Relaxed structures: ZrNbRu2

In ZrNbRu2, one Zr atom in 8 was replaced by Ti, Mo or Hf. All runs used one cell of 32 atoms, in which the atoms and the lattice relaxed.

ZrNbRu2 (P4/mmm), relaxed in r2SCAN:
{"group": "P4/mmm", "cell": {"a": 3.19, "c": 6.48}, "sites": [["Nb", "1b", 0, 0, 0.5], ["Ru", "2h", 0.5, 0.5, 0.2575], ["Zr", "1a", 0, 0, 0]]}

ZrNbRu2 (P4/mmm), relaxed in PBEsol:
{"group": "P4/mmm", "cell": {"a": 3.162, "c": 6.456}, "sites": [["Nb", "1b", 0, 0, 0.5], ["Ru", "2h", 0.5, 0.5, 0.2579], ["Zr", "1a", 0, 0, 0]]}

ZrNbRu2 (P4/mmm), relaxed in HSE06:
{"group": "P4/mmm", "cell": {"a": 3.181, "c": 6.422}, "sites": [["Nb", "1b", 0, 0, 0.5], ["Ru", "2h", 0.5, 0.5, 0.2548], ["Zr", "1a", 0, 0, 0]]}

Ti substituting for Zr in ZrNbRu2 (P4/mmm), 1 in 8, relaxed in r2SCAN:
{"group": "I4/mmm", "cell": {"a": 9.002, "c": 12.884}, "sites": [["Nb", "4d", 0, 0.5, 0.25], ["Nb", "4e", 0, 0, 0.2476], ["Nb", "8f", 0.25, 0.25, 0.25], ["Ru", "16n", 0, 0.2455, 0.1261], ["Ru", "16n", 0, 0.2501, 0.3712], ["Ti", "2a", 0, 0, 0], ["Zr", "2b", 0, 0, 0.5], ["Zr", "4c", 0, 0.5, 0], ["Zr", "8h", 0.2477, 0.2477, 0]]}

Ti substituting for Zr in ZrNbRu2 (P4/mmm), 1 in 8, relaxed in PBEsol:
{"group": "I4/mmm", "cell": {"a": 8.93, "c": 12.818}, "sites": [["Nb", "4d", 0, 0.5, 0.25], ["Nb", "4e", 0, 0, 0.2479], ["Nb", "8f", 0.25, 0.25, 0.25], ["Ru", "16n", 0, 0.2453, 0.126], ["Ru", "16n", 0, 0.2501, 0.3711], ["Ti", "2a", 0, 0, 0], ["Zr", "2b", 0, 0, 0.5], ["Zr", "4c", 0, 0.5, 0], ["Zr", "8h", 0.2481, 0.2481, 0]]}

Ti substituting for Zr in ZrNbRu2 (P4/mmm), 1 in 8, relaxed in HSE06:
{"group": "I4/mmm", "cell": {"a": 8.959, "c": 12.806}, "sites": [["Nb", "4d", 0, 0.5, 0.25], ["Nb", "4e", 0, 0, 0.2479], ["Nb", "8f", 0.25, 0.25, 0.25], ["Ru", "16n", 0, 0.2456, 0.125], ["Ru", "16n", 0, 0.2502, 0.3722], ["Ti", "2a", 0, 0, 0], ["Zr", "2b", 0, 0, 0.5], ["Zr", "4c", 0, 0.5, 0], ["Zr", "8h", 0.248, 0.248, 0]]}

Mo substituting for Zr in ZrNbRu2 (P4/mmm), 1 in 8, relaxed in r2SCAN:
{"group": "I4/mmm", "cell": {"a": 8.866, "c": 13.428}, "sites": [["Mo", "2a", 0, 0, 0], ["Nb", "4d", 0, 0.5, 0.25], ["Nb", "4e", 0, 0, 0.2564], ["Nb", "8f", 0.25, 0.25, 0.25], ["Ru", "16n", 0, 0.2472, 0.1461], ["Ru", "16n", 0, 0.2519, 0.3743], ["Zr", "2b", 0, 0, 0.5], ["Zr", "4c", 0, 0.5, 0], ["Zr", "8h", 0.2258, 0.2258, 0]]}

Mo substituting for Zr in ZrNbRu2 (P4/mmm), 1 in 8, relaxed in PBEsol:
{"group": "I4/mmm", "cell": {"a": 8.802, "c": 13.312}, "sites": [["Mo", "2a", 0, 0, 0], ["Nb", "4d", 0, 0.5, 0.25], ["Nb", "4e", 0, 0, 0.2563], ["Nb", "8f", 0.25, 0.25, 0.25], ["Ru", "16n", 0, 0.247, 0.1446], ["Ru", "16n", 0, 0.2518, 0.3746], ["Zr", "2b", 0, 0, 0.5], ["Zr", "4c", 0, 0.5, 0], ["Zr", "8h", 0.2277, 0.2277, 0]]}

Mo substituting for Zr in ZrNbRu2 (P4/mmm), 1 in 8, relaxed in HSE06:
{"group": "I4/mmm", "cell": {"a": 8.824, "c": 13.4}, "sites": [["Mo", "2a", 0, 0, 0], ["Nb", "4d", 0, 0.5, 0.25], ["Nb", "4e", 0, 0, 0.2558], ["Nb", "8f", 0.25, 0.25, 0.25], ["Ru", "16n", 0, 0.2479, 0.1476], ["Ru", "16n", 0, 0.2519, 0.374], ["Zr", "2b", 0, 0, 0.5], ["Zr", "4c", 0, 0.5, 0], ["Zr", "8h", 0.2236, 0.2236, 0]]}

Hf substituting for Zr in ZrNbRu2 (P4/mmm), 1 in 8, relaxed in r2SCAN:
{"group": "I4/mmm", "cell": {"a": 9.025, "c": 12.932}, "sites": [["Hf", "2a", 0, 0, 0], ["Nb", "4d", 0, 0.5, 0.25], ["Nb", "4e", 0, 0, 0.2496], ["Nb", "8f", 0.25, 0.25, 0.25], ["Ru", "16n", 0, 0.2487, 0.1279], ["Ru", "16n", 0, 0.2501, 0.3712], ["Zr", "2b", 0, 0, 0.5], ["Zr", "4c", 0, 0.5, 0], ["Zr", "8h", 0.2498, 0.2498, 0]]}

Hf substituting for Zr in ZrNbRu2 (P4/mmm), 1 in 8, relaxed in PBEsol:
{"group": "I4/mmm", "cell": {"a": 8.948, "c": 12.882}, "sites": [["Hf", "2a", 0, 0, 0], ["Nb", "4d", 0, 0.5, 0.25], ["Nb", "4e", 0, 0, 0.2497], ["Nb", "8f", 0.25, 0.25, 0.25], ["Ru", "16n", 0, 0.2489, 0.128], ["Ru", "16n", 0, 0.2501, 0.3711], ["Zr", "2b", 0, 0, 0.5], ["Zr", "4c", 0, 0.5, 0], ["Zr", "8h", 0.25, 0.25, 0]]}

Hf substituting for Zr in ZrNbRu2 (P4/mmm), 1 in 8, relaxed in HSE06:
{"group": "I4/mmm", "cell": {"a": 8.997, "c": 12.838}, "sites": [["Hf", "2a", 0, 0, 0], ["Nb", "4d", 0, 0.5, 0.25], ["Nb", "4e", 0, 0, 0.2496], ["Nb", "8f", 0.25, 0.25, 0.25], ["Ru", "16n", 0, 0.2495, 0.1273], ["Ru", "16n", 0, 0.2496, 0.373], ["Zr", "2b", 0, 0, 0.5], ["Zr", "4c", 0, 0.5, 0], ["Zr", "8h", 0.2495, 0.2495, 0]]}
